Relaxed structures: YSi2

In YSi2, one Si atom in 16 was replaced by Ge or Sn. All runs used one cell of 24 atoms, in which the atoms and the lattice relaxed.

YSi2 (P6/mmm), relaxed in N12 (VASP):
{"group": "P6/mmm", "cell": {"a": 3.999, "c": 3.841}, "sites": [["Si", "2d", "1/3", "2/3", 0.5], ["Y", "1a", 0, 0, 0]]}

Ge substituting for Si in YSi2 (P6/mmm), 1 in 16, relaxed in r2SCAN (VASP):
{"group": "P-6m2", "cell": {"a": 8.19, "c": 7.967}, "sites": [["Ge", "1e", "2/3", "1/3", 0], ["Si", "1a", 0, 0, 0], ["Si", "1b", 0, 0, 0.5], ["Si", "1f", "2/3", "1/3", 0.5], ["Si", "3j", 0.0094, 0.5047, 0], ["Si", "3j", 0.1655, 0.3311, 0], ["Si", "3k", 0.0006, 0.5003, 0.5], ["Si", "3k", 0.1666, 0.3331, 0.5], ["Y", "2h", "1/3", "2/3", 0.2509], ["Y", "6n", 0.3305, 0.1653, 0.2518]]}

Ge substituting for Si in YSi2 (P6/mmm), 1 in 16, relaxed in PBEsol (GPAW):
{"group": "P-6m2", "cell": {"a": 8.193, "c": 7.752}, "sites": [["Ge", "1e", "2/3", "1/3", 0], ["Si", "1a", 0, 0, 0], ["Si", "1b", 0, 0, 0.5], ["Si", "1f", "2/3", "1/3", 0.5], ["Si", "3j", 0.0088, 0.5044, 0], ["Si", "3j", 0.1657, 0.3314, 0], ["Si", "3k", 0.0002, 0.5001, 0.5], ["Si", "3k", 0.1667, 0.3335, 0.5], ["Y", "2h", "1/3", "2/3", 0.2508], ["Y", "6n", 0.3307, 0.1653, 0.2513]]}

Ge substituting for Si in YSi2 (P6/mmm), 1 in 16, relaxed in N12 (VASP):
{"group": "P-6m2", "cell": {"a": 8.046, "c": 7.66}, "sites": [["Ge", "1e", "2/3", "1/3", 0], ["Si", "1a", 0, 0, 0], ["Si", "1b", 0, 0, 0.5], ["Si", "1f", "2/3", "1/3", 0.5], ["Si", "3j", 0.0085, 0.5042, 0], ["Si", "3j", 0.1658, 0.3316, 0], ["Si", "3k", 0.0004, 0.5002, 0.5], ["Si", "3k", 0.1668, 0.3336, 0.5], ["Y", "2h", "1/3", "2/3", 0.2506], ["Y", "6n", 0.3303, 0.1652, 0.2508]]}

Sn substituting for Si in YSi2 (P6/mmm), 1 in 16, relaxed in r2SCAN (VASP):
{"group": "P-6m2", "cell": {"a": 8.263, "c": 8.007}, "sites": [["Si", "1a", 0, 0, 0], ["Si", "1b", 0, 0, 0.5], ["Si", "1f", "2/3", "1/3", 0.5], ["Si", "3j", 0.0267, 0.5133, 0], ["Si", "3j", 0.1624, 0.3248, 0], ["Si", "3k", 0.1665, 0.3331, 0.5], ["Si", "3k", 0.5001, 0.0002, 0.5], ["Sn", "1e", "2/3", "1/3", 0], ["Y", "2h", "1/3", "2/3", 0.2559], ["Y", "6n", 0.3233, 0.1617, 0.2572]]}

Sn substituting for Si in YSi2 (P6/mmm), 1 in 16, relaxed in PBEsol (GPAW):
{"group": "P-6m2", "cell": {"a": 8.261, "c": 7.789}, "sites": [["Si", "1a", 0, 0, 0], ["Si", "1b", 0, 0, 0.5], ["Si", "1f", "2/3", "1/3", 0.5], ["Si", "3j", 0.0247, 0.5123, 0], ["Si", "3j", 0.1629, 0.3259, 0], ["Si", "3k", 0.1667, 0.3334, 0.5], ["Si", "3k", 0.5002, 0.0004, 0.5], ["Sn", "1e", "2/3", "1/3", 0], ["Y", "2h", "1/3", "2/3", 0.2549], ["Y", "6n", 0.3236, 0.1618, 0.2556]]}

Sn substituting for Si in YSi2 (P6/mmm), 1 in 16, relaxed in N12 (VASP):
{"group": "P-6m2", "cell": {"a": 8.118, "c": 7.68}, "sites": [["Si", "1a", 0, 0, 0], ["Si", "1b", 0, 0, 0.5], ["Si", "1f", "2/3", "1/3", 0.5], ["Si", "3j", 0.0245, 0.5123, 0], ["Si", "3j", 0.163, 0.326, 0], ["Si", "3k", 0, 0.5, 0.5], ["Si", "3k", 0.1666, 0.3332, 0.5], ["Sn", "1e", "2/3", "1/3", 0], ["Y", "2h", "1/3", "2/3", 0.254], ["Y", "6n", 0.3237, 0.1618, 0.2544]]}
